Y3RuNi2 (P4/mmm)

Y3RuNi2 was modelled from Y3RuAu2 (P4/mmm) by replacing Au by Ni.

r2SCAN: meta-GGA DFT, gave the structure
HSE06: hybrid DFT, relaxed for itself

Computing times, on virtual CPUs of a shared Intel Xeon server
Method | k-points | One run
r2SCAN | 11×11×4 | 80 s on 1 CPU
r2SCAN+rVV10 | 11×11×4 | 49 s on 1 CPU
HSE06 | 9×9×3 | 61 s on 4 CPUs
One run is the wall time to compute the 6-atom cell from scratch, at fixed geometry with those k-points, plus any analysis of its bands, orbitals and charges, which differs between methods.

The properties listed below are for a state with no moment on Ni. The plasma energy is the unscreened one, from the bands' slopes on the Fermi surface, which was sampled on a fine grid of its own, and not on the k-mesh. It is not the plasmon's energy, which is shifted by transitions between bands. Among metals that have been measured, Drude fits to optical data mostly come within 10% of such values for simple and noble metals. They are up to about 40% lower for transition metals and their compounds, and lower still for strongly correlated ones. The mean over directions is a root mean square. The resistivity is only the part that phonons cause in a perfect, ordered crystal, by the Boltzmann equation with harmonic phonons and no thermal expansion. In tests, half of 74 compounds measured 1.1 to 2 times r2SCAN's value, or 1.2 to 2.1 times PBEsol's, in part from their defects. A quarter measured more, carbides often several times as much, and a few about a third less than was computed. The mean over directions is the inverse of the mean conductivity, and is near a polycrystal's value. HSE06 tends to make a metal's bands too wide and its moments too large, so a GGA is often nearer to measurement.

Property | Method and value
Formation energy (eV/atom) | r2SCAN gives −0.361, HSE06 gives −0.426
Volume per atom (Å³) | r2SCAN gives 19.28, HSE06 gives 19.27
Resistivity from phonons at 300 K (mean over directions), in μΩ cm | r2SCAN gives 11.1
Drude plasma energy (mean over directions), in eV | r2SCAN gives 4.50

It has no band gap in r2SCAN. It has none in HSE06 either.

At 0 K, r2SCAN finds no imaginary vibration in a supercell of 192 atoms.

The crystal is tetragonal (P4/mmm). Its primitive cell in JSON:
{"lattice_angstrom": [[3.3778, 0.0, 0.0], [0.0, 3.3778, 0.0], [0.0, 0.0, 10.1368]], "species": ["Y", "Y", "Y", "Ru", "Ni", "Ni"], "fractional": [[0.0, 0.0, 0.0], [0.0, 0.0, 0.3342], [0.0, 0.0, 0.6658], [0.5, 0.5, 0.5], [0.5, 0.5, 0.1635], [0.5, 0.5, 0.8365]]}